Relaxed structures: MnBiInTe4

In a sheet of MnBiInTe4, every In atom was replaced by Al, Sc or Ga. Each began in the structure of MnBiInTe4, and the atoms and the in-plane lattice relaxed within its symmetry.

A sheet of MnBiInTe4, spin-polarized, unstable to distortion according to a learned potential, relaxed in PBE (VASP):
7
Lattice="4.2785 0 0 -2.1392 3.7053 0 0 0 23.6994" pbc="T T F"
Te 0 0 6.496
Bi 0 2.47 8.279
Te 2.139 1.235 10.482
Mn 0 0 12.035
Te 0 2.47 13.56
In 2.139 1.235 15.712
Te 0 0 17.203

A sheet of MnBiAlTe4, spin-polarized, unstable to distortion according to a learned potential, relaxed in PBE (VASP):
7
Lattice="4.1636 0 0 -2.0818 3.6058 0 0 0 23.3087" pbc="T T F"
Te 0 0 6.237
Bi 0 2.404 8.078
Te 2.082 1.202 10.335
Mn 0 0 11.916
Te 0 2.404 13.542
Al 2.082 1.202 15.487
Te 0 0 16.81

A sheet of MnBiScTe4, spin-polarized, relaxed in PBE (VASP):
7
Lattice="4.2391 0 0 -2.1196 3.6712 0 0 0 23.5806" pbc="T T F"
Te 0 0 6.437
Bi 0 2.447 8.235
Te 2.12 1.224 10.45
Mn 0 0 12.014
Te 0 2.447 13.638
Sc 2.12 1.224 15.564
Te 0 0 17.04

A sheet of MnBiGaTe4, spin-polarized, unstable to distortion according to a learned potential, relaxed in PBE (VASP):
7
Lattice="4.165 0 0 -2.0825 3.607 0 0 0 23.4188" pbc="T T F"
Te 0 0 6.252
Bi 0 2.405 8.097
Te 2.083 1.202 10.374
Mn 0 0 11.97
Te 0 2.405 13.457
Ga 2.083 1.202 15.667
Te 0 0 16.982

A sheet of MnBiGaTe4, held on the lattice of MnBiInTe4, spin-polarized, relaxed in PBE (VASP):
7
Lattice="4.2783 0 0 -2.1392 3.7051 0 0 0 23.6994" pbc="T T F"
Te 0 0 6.531
Bi 0 2.47 8.317
Te 2.139 1.235 10.531
Mn 0 0 12.101
Te 0 2.47 13.547
Ga 2.139 1.235 15.735
Te 0 0 17.005
